Relaxed structures from a DFT study of Sc on In's site in InAs (F-43m); neutral

They can include metastable forms, forms that only their symmetry keeps from distorting, and reference structures, such as a clean host or a free molecule. Many lattices were held, and may come from another functional.

A supercell with the defect (32 As, 31 In and 1 Sc atoms), relaxed in r2SCAN:
64
Lattice="0 12.2627 0 -12.2627 0 0 0 0 12.2627" pbc="T T T"
Sc -0.001 0 0.001
In -9.197 3.066 0.01
In -6.132 6.13 0
In -0.001 6.131 0.001
In -3.068 9.195 0.011
In -6.132 12.261 0.001
As -10.74 1.523 1.522
As -4.594 1.532 1.531
As -7.661 4.602 1.534
As -1.531 4.596 1.531
As -10.73 7.668 1.531
As -4.601 7.663 1.534
As -7.667 10.732 1.531
As -1.521 10.742 1.521
In -9.196 0.01 3.068
In -12.254 3.067 3.068
In -6.129 3.063 3.065
In -9.199 6.134 3.065
In -3.065 6.128 3.065
In -6.136 9.198 3.065
In -0.01 9.195 3.068
In -3.067 12.253 3.068
As -7.66 1.536 4.6
As -1.531 1.533 4.595
As -10.727 4.602 4.601
As -4.598 4.6 4.598
As -7.663 7.665 4.598
As -1.534 7.663 4.6
As -10.73 10.733 4.594
As -4.6 10.728 4.6
In -0.001 -0.001 6.132
In -9.199 3.063 6.136
In -3.065 3.063 6.129
In -6.132 6.13 6.133
In -0.001 6.131 6.132
In -9.2 9.198 6.128
In -3.065 9.198 6.136
In -6.132 12.261 6.132
As -10.73 1.532 7.667
As -4.601 1.536 7.661
As -7.664 4.599 7.664
As -1.534 4.602 7.661
As -10.727 7.663 7.661
As -4.597 7.665 7.664
As -7.661 10.728 7.661
As -1.531 10.732 7.667
In -3.068 0.009 9.197
In -6.136 3.063 9.2
In -0.01 3.067 9.196
In -9.2 6.128 9.2
In -3.065 6.134 9.2
In -12.254 9.195 9.196
In -6.128 9.198 9.199
In -9.197 12.252 9.197
As -7.667 1.532 10.731
As -1.521 1.523 10.739
As -10.73 4.596 10.731
As -4.6 4.601 10.727
As -7.66 7.663 10.727
As -1.531 7.669 10.731
As -10.74 10.742 10.74
As -4.594 10.732 10.73
In -3.067 3.066 12.254
In -9.196 9.195 12.254

A supercell with the defect (108 As, 107 In and 1 Sc atoms), relaxed in r2SCAN:
216
Lattice="0 18.3941 0 -18.3941 0 0 0 0 18.3941" pbc="T T T"
In -12.265 0 0
In -6.129 0 0
Sc 0 0 0
In -15.327 3.067 0.01
In -9.197 3.066 0
In -6.133 6.133 0.002
In 0 6.129 0
In -15.328 9.197 0
In -9.197 9.197 0
In -3.066 9.197 0
In -12.261 12.261 0.002
In 0 12.265 0
In -9.197 15.329 0
In -3.067 15.327 0.01
As -16.872 1.522 1.522
As -10.73 1.532 1.532
As -4.594 1.532 1.532
As -13.792 4.602 1.534
As -7.664 4.597 1.534
As -1.532 4.594 1.532
As -16.862 7.664 1.532
As -10.73 7.664 1.534
As -4.598 7.664 1.534
As -13.797 10.73 1.534
As -7.665 10.729 1.534
As -1.532 10.73 1.532
As -16.863 13.8 1.532
As -10.73 13.796 1.534
As -4.602 13.792 1.534
As -13.8 16.862 1.532
As -7.664 16.862 1.532
As -1.522 16.872 1.522
In -15.327 0.01 3.067
In -9.197 0 3.066
In -18.384 3.067 3.067
In -12.261 3.065 3.065
In -6.128 3.064 3.063
In -15.329 6.133 3.065
In -9.196 6.131 3.066
In -3.064 6.128 3.063
In -12.263 9.198 3.066
In -6.131 9.197 3.066
In 0 9.197 3.066
In -15.33 12.266 3.063
In -9.197 12.263 3.066
In -3.065 12.262 3.065
In -12.266 15.331 3.063
In -6.132 15.329 3.065
In -0.01 15.327 3.067
In -3.067 18.384 3.067
As -13.792 1.534 4.602
As -7.664 1.533 4.598
As -1.532 1.532 4.594
As -16.86 4.602 4.602
As -10.73 4.598 4.599
As -4.598 4.598 4.598
As -13.796 7.664 4.599
As -7.664 7.664 4.599
As -1.534 7.664 4.598
As -16.861 10.73 4.598
As -10.73 10.73 4.599
As -4.599 10.73 4.599
As -13.796 13.796 4.598
As -7.664 13.796 4.599
As -1.534 13.792 4.602
As -16.863 16.862 4.594
As -10.73 16.86 4.598
As -4.602 16.86 4.602
In -6.133 0.002 6.133
In 0 0 6.129
In -15.329 3.065 6.132
In -9.196 3.066 6.131
In -3.064 3.064 6.128
In -12.263 6.131 6.131
In -6.131 6.131 6.131
In -0.002 6.133 6.133
In -15.328 9.198 6.131
In -9.197 9.197 6.131
In -3.066 9.197 6.131
In -18.392 12.261 6.133
In -12.263 12.264 6.131
In -6.131 12.263 6.131
In -15.33 15.331 6.128
In -9.197 15.328 6.131
In -3.065 15.329 6.132
In -12.261 18.392 6.133
As -16.862 1.532 7.665
As -10.73 1.533 7.665
As -4.598 1.533 7.664
As -13.796 4.598 7.664
As -7.664 4.598 7.664
As -1.534 4.597 7.664
As -16.861 7.664 7.665
As -10.73 7.664 7.664
As -4.599 7.664 7.664
As -13.796 10.73 7.664
As -7.664 10.73 7.664
As -1.533 10.729 7.665
As -16.861 13.796 7.664
As -10.73 13.795 7.664
As -4.599 13.796 7.664
As -13.797 16.86 7.664
As -7.665 16.861 7.665
As -1.532 16.862 7.665
In -15.328 0 9.197
In -9.197 0 9.197
In -3.066 0 9.197
In -12.263 3.066 9.197
In -6.131 3.066 9.196
In 0 3.066 9.197
In -15.328 6.131 9.197
In -9.197 6.132 9.197
In -3.066 6.131 9.196
In -12.263 9.197 9.197
In -6.131 9.197 9.197
In 0 9.197 9.197
In -15.328 12.263 9.196
In -9.197 12.263 9.197
In -3.066 12.263 9.197
In -12.263 15.328 9.196
In -6.131 15.328 9.197
In 0 15.329 9.197
As -13.797 1.533 10.731
As -7.665 1.533 10.73
As -1.532 1.532 10.73
As -16.861 4.597 10.731
As -10.73 4.598 10.73
As -4.599 4.598 10.73
As -13.796 7.664 10.73
As -7.664 7.664 10.73
As -1.533 7.664 10.73
As -16.861 10.729 10.73
As -10.73 10.73 10.73
As -4.599 10.73 10.73
As -13.796 13.796 10.73
As -7.664 13.795 10.73
As -1.534 13.796 10.731
As -16.862 16.862 10.73
As -10.73 16.861 10.73
As -4.598 16.86 10.731
In -12.261 0.002 12.261
In 0 0 12.265
In -15.33 3.064 12.266
In -9.197 3.066 12.263
In -3.065 3.065 12.261
In -18.392 6.133 12.261
In -12.263 6.131 12.263
In -6.131 6.131 12.263
In -15.328 9.197 12.263
In -9.197 9.197 12.263
In -3.066 9.198 12.263
In -12.263 12.263 12.263
In -6.131 12.264 12.263
In -0.002 12.261 12.261
In -15.329 15.329 12.261
In -9.196 15.328 12.263
In -3.064 15.331 12.266
In -6.133 18.392 12.261
As -16.863 1.532 13.8
As -10.73 1.533 13.797
As -4.602 1.534 13.792
As -13.796 4.598 13.796
As -7.664 4.598 13.796
As -1.534 4.602 13.792
As -16.861 7.664 13.797
As -10.73 7.664 13.796
As -4.599 7.664 13.796
As -13.796 10.73 13.796
As -7.664 10.73 13.796
As -1.534 10.73 13.797
As -16.86 13.792 13.792
As -10.73 13.796 13.796
As -4.598 13.796 13.796
As -13.792 16.86 13.792
As -7.664 16.86 13.797
As -1.532 16.862 13.8
In -9.197 0 15.328
In -3.067 0.01 15.327
In -12.266 3.064 15.33
In -6.132 3.065 15.329
In -0.01 3.067 15.327
In -15.33 6.128 15.33
In -9.197 6.131 15.328
In -3.065 6.133 15.329
In -12.263 9.197 15.328
In -6.131 9.198 15.328
In 0 9.197 15.328
In -15.329 12.262 15.329
In -9.196 12.263 15.328
In -3.064 12.266 15.33
In -18.384 15.327 15.327
In -12.261 15.329 15.329
In -6.128 15.331 15.33
In -15.327 18.384 15.327
As -13.8 1.532 16.863
As -7.664 1.532 16.862
As -1.522 1.522 16.872
As -16.863 4.594 16.863
As -10.73 4.597 16.861
As -4.602 4.602 16.861
As -13.797 7.664 16.861
As -7.665 7.664 16.861
As -1.532 7.664 16.862
As -16.862 10.73 16.862
As -10.73 10.729 16.861
As -4.598 10.73 16.861
As -13.792 13.792 16.861
As -7.664 13.796 16.861
As -1.532 13.8 16.863
As -16.872 16.872 16.872
As -10.73 16.862 16.862
As -4.594 16.862 16.863
In -3.067 3.067 18.384
In -12.261 6.133 18.392
In -6.133 12.261 18.392
In -15.327 15.327 18.384

A supercell with the defect (32 As, 31 In and 1 Sc atoms), relaxed in HSE06 with r2SCAN's correction to the forces for the k-mesh:
64
Lattice="0 12.2189 0 -12.2189 0 0 0 0 12.2189" pbc="T T T"
In -6.11 -0.001 0.001
In -9.161 3.058 0.009
In -6.11 6.108 0
In -0.001 6.109 0.001
In -3.059 9.16 0.01
Sc -0.002 12.217 0.002
As -10.696 1.524 1.521
As -4.578 1.526 1.525
As -7.633 4.586 1.529
As -1.526 4.58 1.526
As -10.693 7.641 1.525
As -4.586 7.634 1.529
As -7.64 10.694 1.526
As -1.524 10.695 1.524
In -9.162 0.009 3.058
In -12.211 3.057 3.059
In -6.106 3.052 3.053
In -9.166 6.112 3.053
In -3.054 6.105 3.054
In -6.115 9.165 3.054
In -0.009 9.16 3.06
In -3.059 12.21 3.06
As -7.632 1.531 4.584
As -1.525 1.527 4.579
As -10.688 4.586 4.584
As -4.582 4.583 4.581
As -7.637 7.637 4.582
As -1.53 7.634 4.585
As -10.692 10.694 4.578
As -4.585 10.689 4.585
In -6.11 -0.001 6.11
In -0.001 -0.001 6.11
In -9.166 3.053 6.113
In -3.054 3.053 6.107
In -6.11 6.108 6.11
In 0 6.109 6.11
In -9.166 9.166 6.106
In -3.054 9.165 6.114
As -10.692 1.527 7.639
As -4.585 1.53 7.633
As -7.636 4.583 7.637
As -1.529 4.586 7.633
As -10.689 7.635 7.633
As -4.581 7.637 7.637
As -7.633 10.69 7.633
As -1.526 10.694 7.639
In -3.058 0.009 9.162
In -6.113 3.052 9.166
In -0.008 3.058 9.161
In -9.167 6.107 9.166
In -3.053 6.112 9.167
In -12.211 9.161 9.162
In -6.106 9.166 9.167
In -9.161 12.21 9.162
As -7.639 1.527 10.692
As -1.52 1.524 10.695
As -10.692 4.58 10.692
As -4.584 4.585 10.689
As -7.633 7.635 10.688
As -1.525 7.641 10.693
As -10.695 10.698 10.695
As -4.578 10.694 10.692
In -3.058 3.056 12.211
In -9.162 9.161 12.211

A supercell with the defect (32 As, 31 In and 1 Sc atoms), relaxed in PBEsol with r2SCAN's correction to the forces for the k-mesh:
64
Lattice="0 12.2452 0 -12.2452 0 0 0 0 12.2452" pbc="T T T"
In -6.122 -0.001 0
In -9.186 3.059 0.014
In -6.122 6.121 -0.001
In -3.061 9.184 0.013
As -10.733 1.515 1.517
As -4.587 1.528 1.529
As -7.65 4.595 1.532
As -1.529 4.59 1.529
As -10.717 7.657 1.528
As -4.594 7.652 1.532
As -7.656 10.718 1.529
As -1.508 10.738 1.507
In -9.184 0.01 3.062
In -12.238 3.062 3.063
In -6.119 3.058 3.059
In -9.187 6.125 3.059
In -3.061 6.12 3.061
In -6.128 9.186 3.061
In -0.011 9.186 3.058
In -3.059 12.234 3.061
As -7.651 1.535 4.594
As -1.529 1.529 4.589
As -10.712 4.595 4.594
As -4.592 4.592 4.592
As -7.653 7.653 4.592
As -1.532 7.655 4.592
As -10.715 10.716 4.586
As -4.592 10.714 4.592
In -12.243 -0.001 6.122
In -6.122 0.001 6.122
In -9.187 3.059 6.128
In -3.06 3.059 6.121
In -6.123 6.122 6.123
In 0 6.126 6.121
In -9.187 9.186 6.119
In -3.061 9.186 6.128
As -1.531 4.597 7.648
As -7.649 10.713 7.649
As -10.715 1.528 7.658
As -4.594 1.534 7.652
As -7.653 4.593 7.653
As -10.712 7.652 7.651
As -4.592 7.653 7.653
As -1.528 10.718 7.656
In -3.061 0.009 9.186
In -6.129 3.057 9.188
In -0.013 3.061 9.183
In -9.187 6.118 9.187
In -3.06 6.125 9.186
In -12.238 9.183 9.184
In -6.12 9.186 9.187
In -9.185 12.231 9.185
As -7.659 1.528 10.718
As -1.515 1.516 10.731
As -10.716 4.586 10.716
As -4.593 4.593 10.712
As -7.651 7.652 10.712
As -1.53 7.657 10.716
As -10.732 10.729 10.732
As -4.586 10.716 10.716
Sc -12.241 0.004 12.241
In -3.061 3.061 12.238
In -0.001 6.121 12.244
In -9.184 9.183 12.238
